Trigonal Mo2GaC from first principles

This crystal was derived from V2GaC (R-3m) by replacing V by Mo.

Method
Our DFT code relaxed the cell in r2SCAN, with our DFT code's soft PAW datasets, plane waves to 500 eV, Gaussian smearing of 0.1 eV. That geometry also served for RPA@r2SCAN (VASP). A copy was also relaxed with the hybrid HSE06 (our DFT code) and PBEsol (GPAW).

Computing times, on virtual CPUs of a shared AMD EPYC server
Method | k-points | One run
r2SCAN (our DFT code) | 16×16×16 | 63 s on 1 CPU
r2SCAN (VASP) | 16×16×16 | not given
PBEsol (GPAW) | 16×16×16 | not given
r2SCAN+SOC (our DFT code) | 16×16×16 | 65 s on 2 CPUs
HSE12s (our DFT code) | 13×13×13 | 26 s on 12 CPUs
HSE06 (our DFT code) | 13×13×13 | 32 s on 12 CPUs
RPA@r2SCAN (VASP) | n/a | not given
PBEsol+DMFT (w2dynamics) | 16×16×16 | not given
One run is the wall time to compute the 4-atom cell from scratch, at fixed geometry with those k-points, plus any analysis of its bands, orbitals and charges, which differs between methods. The RPA's time for a cell covers about twenty starts of its program, on the primitive cell and several k-meshes, which count as one run. DMFT's k-points and times are for primitive cells, which can have fewer atoms, and one run covers its bands and all the iterations of its loop.

The formation energy's elemental references include diamond-cubic C. The RPA's numerical error is about 5 meV per atom in a crystal with a clear gap and 15 in one without, or at times three times that, so it doesn't resolve smaller differences. The Fermi velocity is from interpolated bands, which at times puts it 10 to 20% too low. HSE06 tends to make a metal's bands too wide and its moments too large, so a GGA is often nearer to measurement. The density of states is a broadened average over interpolated bands, and can be 20% or more from the value at the Fermi level itself.

Structure
Trigonal, R-3m (No. 166, hexagonal axes), with a = 3.051 Å, c = 20.056 Å
C 3b (0, 0, 1/2)
Mo 6c (0, 0, 0.2239)
Ga 3a (0, 0, 0)

Stability
At 0 K, HSE06 finds no imaginary vibration at the zone centre.

Properties
Property | r2SCAN | HSE06 | PBEsol | RPA@r2SCAN
Formation energy (eV/atom) | −0.059 | −0.043 | −0.115 | −0.053
Volume per atom (Å³) | 13.48 | 13.33 | 13.22 | n/a
Density of states at E_F (states/eV per atom) | 0.95 | 0.78 | 0.98 | n/a
Highest phonon at Γ (cm⁻¹) | n/a | 649 | n/a | n/a
Mean Fermi velocity (10⁵ m/s) | 3.8 | 4.5 | 3.6 | n/a

It has no band gap in r2SCAN, and the states at the Fermi level are mainly Mo d. It has none in HSE12s or HSE06 either. Dynamical mean-field theory (PBEsol+DMFT in w2dynamics; U = 3.2 eV and J = 0.53 eV on Mo d) describes the paramagnet at 600 K. Such results depend on U and J. The paramagnet is a Fermi liquid. It has a mass enhancement of 1.1 and no large unscreened d moment.

Experiment
A sample of this composition has been made, with a cell that fits P63/mmc (quoted by Ali et al., 2016).